Relaxed structures: Sn2Sb2SeTe4

Films of Sn2Sb2SeTe4 with (010) faces were cut to different thicknesses. Each has the bulk's composition, and bare surfaces. Indices refer to the conventional cell of the ordered crystal (Cm). The in-plane lattice was held at the bulk's, and all atoms relaxed.

Sn2Sb2SeTe4 (Cm), relaxed in PBEsol (VASP):
{"group": "Cm", "cell": {"a": 13.528, "b": 6.113, "c": 9.594, "beta": 134.47}, "sites": [["Sb", "2a", 0.1808, 0.5, 0.5827], ["Sb", "2a", 0.2982, 0, 0.4073], ["Se", "2a", 0.4154, 0, 0.2198], ["Sn", "2a", 0.0111, 0.5, 0.0279], ["Sn", "2a", 0.3966, 0.5, 0.1791], ["Te", "2a", 0.0921, 0.5, 0.7909], ["Te", "2a", 0.1961, 0, 0.5932], ["Te", "2a", 0.3099, 0.5, 0.415], ["Te", "2a", 0.4999, 0.5, 0.9842]]}

The (010) surface of Sn2Sb2SeTe4 (Cm), 6.1 Å film, relaxed in PBEsol (VASP):
18
Lattice="9.6575 -0.009 0 -0.1074 9.5935 0 0 0 16.0439" pbc="T T F"
Te 8.687 6.692 6.147
Te 2.823 8.684 6.399
Sn 9.584 0.035 6.581
Te 6.597 1.059 6.555
Te 4.777 4.632 6.616
Sn 5.777 7.498 6.618
Se 0.862 2.979 6.746
Sb 1.833 5.724 6.74
Sb 7.853 3.903 6.868
Sb 2.97 8.704 9.175
Sb 6.715 0.923 9.304
Se 5.637 7.771 9.298
Sn 1.002 2.706 9.426
Te -0.105 9.433 9.428
Sn 4.701 4.837 9.463
Te 1.714 5.86 9.488
Te 7.705 3.883 9.645
Te 3.912 1.899 9.897

The (010) surface of Sn2Sb2SeTe4 (Cm), 9.1 Å film, relaxed in PBEsol (VASP):
27
Lattice="9.6575 -0.009 0 -0.1074 9.5935 0 0 0 19.0878" pbc="T T F"
Te 8.701 6.639 6.232
Sb 7.865 3.906 6.538
Te 2.909 8.593 6.52
Sn 9.582 0.252 6.615
Te 6.668 0.881 6.558
Te 4.744 4.635 6.573
Sb 2.091 5.83 6.558
Se 0.698 2.956 6.688
Sn 5.863 7.548 6.774
Sb 6.64 1.014 9.544
Te 3.776 1.889 9.544
Sn 0.881 2.783 9.544
Te 7.622 3.875 9.544
Sn 4.625 4.893 9.544
Te 1.694 5.803 9.544
Se 5.666 7.63 9.544
Sb 2.874 8.699 9.544
Te 9.473 9.357 9.544
Sn 5.863 7.548 12.314
Se 0.698 2.956 12.4
Sn 9.582 0.252 12.472
Te 6.668 0.881 12.529
Sb 7.865 3.906 12.55
Te 4.744 4.635 12.514
Sb 2.091 5.83 12.529
Te 2.909 8.593 12.567
Te 8.701 6.639 12.856

The (010) surface of Sn2Sb2SeTe4 (Cm), 12.2 Å film, relaxed in PBEsol (VASP):
36
Lattice="9.6575 -0.009 0 -0.1074 9.5935 0 0 0 22.1317" pbc="T T F"
Te 8.685 6.648 6.067
Te 2.843 8.64 6.408
Te 6.601 1.013 6.501
Te 4.745 4.645 6.479
Sn 9.577 0.127 6.558
Sb 1.998 5.831 6.65
Se 0.791 2.922 6.675
Sb 7.942 3.902 6.731
Sn 5.837 7.495 6.709
Sb 6.744 1.019 9.312
Sb 2.987 8.698 9.286
Sn 4.645 4.869 9.401
Te 9.503 9.414 9.44
Sn 0.993 2.727 9.45
Te 1.677 5.836 9.465
Se 5.587 7.693 9.457
Te 7.669 3.862 9.601
Te 3.878 1.872 9.905
Te 8.653 6.664 12.227
Te 2.786 8.663 12.531
Sn 9.527 0.068 12.731
Te 6.559 1.035 12.667
Se 0.812 2.9 12.674
Te 4.728 4.622 12.692
Sn 5.768 7.52 12.681
Sb 7.869 3.897 12.845
Sb 1.862 5.82 12.819
Sn 1.062 2.703 15.423
Sb 3.06 8.703 15.401
Sb 6.88 1.029 15.482
Se 5.566 7.715 15.457
Sn 4.694 4.929 15.574
Te 1.719 5.814 15.631
Te 7.725 3.839 15.724
Te 9.52 9.437 15.653
Te 3.91 1.856 16.065
